Relaxed structures: Tl5Br3I2

One point defect at a time was put into Tl5Br3I2: Br vacancy (6-fold site); Tl vacancy (next to 4 Br, 2 I and 1 Tl). The perfect cell has 30 atoms. Its lattice was held, and the atoms relaxed.

Tl5Br3I2 (C2/m), relaxed in PBEsol (VASP):
{"group": "C2/m", "cell": {"a": 16.856, "b": 4.608, "c": 12.025, "beta": 126.46}, "sites": [["Br", "2d", 0, 0.5, 0.5], ["Br", "4i", 0.1171, 0, 0.8671], ["I", "4i", 0.1553, 0.5, 0.2615], ["Tl", "2a", 0, 0, 0], ["Tl", "4i", 0.0953, 0, 0.4166], ["Tl", "4i", 0.2114, 0.5, 0.8027]]}

A neutral Br vacancy (6-fold site) in Tl5Br3I2 (C2/m), 30-atom cell, spin-polarized, relaxed in r2SCAN (VASP):
{"group": "C2/m", "cell": {"a": 17.254, "b": 14.14, "c": 12.224, "beta": 126.35}, "sites": [["Br", "4h", 0, 0.1711, 0.5], ["Br", "4i", 0.1243, 0, 0.8797], ["Br", "8j", 0.1157, 0.3399, 0.8622], ["I", "4i", 0.1595, 0.5, 0.2646], ["I", "8j", 0.1547, 0.1692, 0.2654], ["Tl", "2a", 0, 0, 0], ["Tl", "4g", 0, 0.3348, 0], ["Tl", "4i", 0.0868, 0, 0.4087], ["Tl", "4i", 0.2, 0.5, 0.7755], ["Tl", "8j", 0.0932, 0.3415, 0.4201], ["Tl", "8j", 0.2102, 0.1672, 0.806]]}

A neutral Br vacancy (6-fold site) in Tl5Br3I2 (C2/m), 30-atom cell, spin-polarized, relaxed in PBEsol (VASP):
{"group": "C2/m", "cell": {"a": 16.856, "b": 13.824, "c": 12.025, "beta": 126.46}, "sites": [["Br", "4h", 0, 0.1719, 0.5], ["Br", "4i", 0.1262, 0, 0.8831], ["Br", "8j", 0.1154, 0.3413, 0.8617], ["I", "4i", 0.161, 0.5, 0.2659], ["I", "8j", 0.1536, 0.1697, 0.2655], ["Tl", "2a", 0, 0, 0], ["Tl", "4g", 0, 0.3358, 0], ["Tl", "4i", 0.0862, 0, 0.408], ["Tl", "4i", 0.2025, 0.5, 0.7751], ["Tl", "8j", 0.0955, 0.3414, 0.4206], ["Tl", "8j", 0.2114, 0.168, 0.8062]]}

A neutral Tl vacancy (next to 4 Br, 2 I and 1 Tl) in Tl5Br3I2 (C2/m), 30-atom cell, relaxed in r2SCAN (VASP):
29
Lattice="8.627 -7.0698 0.0163 8.627 7.0698 0.0163 1.363 -7.0698 9.8485" pbc="T T T"
Tl 8.625 -2.482 0.039
Tl 8.625 2.482 0.039
Tl 0.141 0 0.125
Br 5.716 -2.476 1.25
Br 5.716 2.476 1.25
Br 14.295 0 1.386
Tl 12.236 -2.409 1.947
Tl 12.236 2.409 1.947
I 9.403 0 2.407
I 9.403 -4.707 2.67
I 9.403 4.707 2.67
Tl 7.151 -2.277 4.028
Tl 7.151 2.277 4.028
Tl 7.218 -7.07 4.128
Br 4.981 -4.649 4.924
Br 13.608 -2.421 4.94
Br 13.609 -7.07 5.011
Tl 11.393 -9.35 5.745
Tl 11.393 -4.79 5.745
Tl 11.379 0 5.765
I 9.183 -11.784 7.264
I 9.183 -2.355 7.264
I 9.229 -7.07 7.434
Tl 6.385 -9.375 7.962
Tl 15.067 -7.07 7.96
Tl 6.385 -4.765 7.962
Br 4.286 -7.07 8.464
Br 12.974 -9.456 8.566
Br 12.974 -4.683 8.566

A neutral Tl vacancy (next to 4 Br, 2 I and 1 Tl) in Tl5Br3I2 (C2/m), 30-atom cell, relaxed in PBEsol (VASP):
29
Lattice="8.4278 -6.9119 -0.0138 8.4278 6.9119 -0.0138 1.2974 -6.9119 9.6688" pbc="T T T"
Tl 8.427 -2.418 0.011
Tl 8.427 2.418 0.011
Tl 0.127 0 0.117
Br 5.572 -2.392 1.209
Br 5.572 2.392 1.209
Br 13.961 0 1.292
Tl 11.93 -2.354 1.869
Tl 11.93 2.354 1.869
I 9.185 0 2.363
I 9.171 -4.595 2.587
I 9.171 4.595 2.587
Tl 6.99 -2.222 3.94
Tl 6.99 2.222 3.94
Tl 7.055 -6.912 4.028
Br 4.848 -4.549 4.82
Br 13.276 -2.363 4.806
Br 13.269 -6.912 4.86
Tl 11.089 -9.145 5.601
Tl 11.089 -4.679 5.601
Tl 11.086 0 5.633
I 8.951 -11.521 7.104
I 8.951 -2.303 7.104
I 8.983 -6.912 7.246
Tl 6.232 -9.165 7.793
Tl 14.71 -6.912 7.753
Tl 6.232 -4.659 7.793
Br 4.169 -6.912 8.333
Br 12.643 -9.245 8.367
Br 12.643 -4.578 8.367
